In6Ga2Te3Se5 (Pm)

The starting structure is that of InSe (P-6m2), with 1/4 of the In replaced by Ga and 3/8 of the Se replaced by Te in one ordered arrangement.

How was it computed?
The geometry is from r2SCAN+D3(BJ) (VASP, 450 eV cutoff) under symmetry constraints. Single-point runs followed with the hybrid HSE06@PBE (GPAW). Values from PBE+D3(BJ) (VASP) follow a separate relaxation.

Computing times, on virtual CPUs of a shared server
Method | k-points | One run
r2SCAN+D3(BJ) (VASP) | 4×7×2 | not given
r2SCAN+D3(BJ) (GPAW) | 4×7×2 | 5.1 min on 8 CPUs
PBE+D3(BJ) (VASP) | 4×7×2 | not given
SCAN (GPAW) | 4×7×2 | 5 min on 8 CPUs
HSE06@PBE (GPAW) | 2×4×1 | 2.7 min on 4 CPUs
One run is the wall time to compute the 16-atom cell from scratch, at fixed geometry with those k-points, plus any analysis of its bands, orbitals and charges, which differs between methods.

Spin-orbit coupling is left out of the properties listed below, though the crystal holds Te.

Where are the atoms?
The crystal is monoclinic (Pm). Its primitive cell in extended XYZ format, in Å:
16
Lattice="7.0528 0 -0.0019 0 4.0602 0 -0.0111 0 17.171" pbc="T T T"
Ga 0.041 0 10.087
Ga 5.833 2.03 15.753
Se 4.738 0 2.536
Se 4.771 0 14.682
Se 5.973 2.03 11.132
Se 1.112 2.03 2.576
Se 2.254 0 11.255
In 0.033 0 7.458
In 5.861 2.03 1.224
In 3.513 2.03 7.282
In 3.501 2.03 10.039
In 2.344 0 1.403
In 2.365 0 15.816
Te 5.926 2.03 5.921
Te 1.055 2.03 14.379
Te 2.311 0 5.811

What is known of its stability?
At 0 K, the machine-learned potential MACE-MPA-0+D3(BJ) finds no imaginary vibration in a supercell of 32 atoms.

What does the calculation predict?
Property | r2SCAN+D3(BJ) | HSE06@PBE | PBE+D3(BJ)
Band gap (eV) | 0.58 | 0.75 | 0.07
Formation energy (eV/atom) | −0.542 | n/a | −0.380
Volume per atom (Å³) | 30.73 | n/a | 30.33
Harmonic-mean electron mass (m_e) | 0.121 | n/a | n/a

In r2SCAN+D3(BJ) the gap is direct; the valence edge is mainly Se p and Te p.